Crystal record: Li3GaP2O8 (C2/m)

This crystal was modelled from Na3InP2O8 (C2/m) by replacing In by Ga, then replacing Na by Li.

How was it computed?
r2SCAN: meta-GGA DFT (our DFT code), gave the structure
HSE06: hybrid DFT (VASP), at the r2SCAN geometry
PBEsol: plane-wave DFT (our DFT code), relaxed for itself

Computing times, on virtual CPUs of a shared AMD EPYC server
Method | k-points | One run
r2SCAN (our DFT code) | 6×6×4 | 39 s on 1 CPU
PBEsol (our DFT code) | 6×6×4 | 32 s on 1 CPU
r2SCAN+D4 (VASP) | 6×6×4 | not given
MGGAC (VASP) | 6×6×4 | not given
r2SCANh (our DFT code) | 4×4×2 | 51 s on 1 CPU
HSE06 (VASP) | 4×4×2 | not given
HSE06+BSE (VASP) | 5×5×3 | not given
One run is the wall time to compute the 14-atom cell from scratch, at fixed geometry with those k-points, plus any analysis of its bands, orbitals and charges, which differs between methods. The time of a method with +BSE in its name includes its semilocal bands and screening, but not the run whose gap it borrows.

The formation energy's elemental references include orthorhombic P.

What does the calculation predict?
Property | r2SCAN | HSE06 | PBEsol
Band gap (eV) | 5.11 | 6.32 | 4.23
Formation energy (eV/atom) | −2.445 | n/a | −2.317
Volume per atom (Å³) | 9.42 | n/a | 9.46
Mean static permittivity | 11.6 | n/a | 12.4
Bulk modulus (GPa) | n/a | n/a | 102
Harmonic-mean electron mass (m_e) | 0.596 | n/a | 0.594

In r2SCAN the gap is indirect; the valence edge is mainly O p; the conduction edge is mainly O s and Ga s. Excitons were added by the Bethe-Salpeter equation (HSE06+BSE, in VASP), on r2SCAN bands moved rigidly to the gap of HSE06. The equation's k-mesh and limited bands can put its refractive index 5% off, or 10% near the absorption edge. HSE06's gap is often 1 to 3 eV too narrow in a wide-gap crystal, and about 1 eV in a thin film, which puts the excitons too low by as much, and an index up to 15% too high. In HSE06+BSE, the mean refractive index at 589 nm is 1.75.

What is known of its stability?
At 0 K, r2SCAN finds no imaginary vibration at the zone centre.

Where are the atoms?
The crystal is monoclinic (C2/m). Its primitive cell in fractional coordinates:
a, b, c = 4.815, 4.815, 6.174 Å; α, β, γ = 90.41°, 90.41°, 67.08°
O 0.2396 0.2396 0.4682
O 0.7604 0.7604 0.5318
O 0.2464 0.2464 0.0622
O 0.7536 0.7536 0.9378
O 0.7641 0.2976 0.728
O 0.2359 0.7024 0.272
O 0.7024 0.2359 0.272
O 0.2976 0.7641 0.728
Li 0 0 0
Li 0.3249 0.3249 0.7734
Li 0.6751 0.6751 0.2266
P 0.3502 0.3502 0.2651
P 0.6498 0.6498 0.7349
Ga 0 0 0.5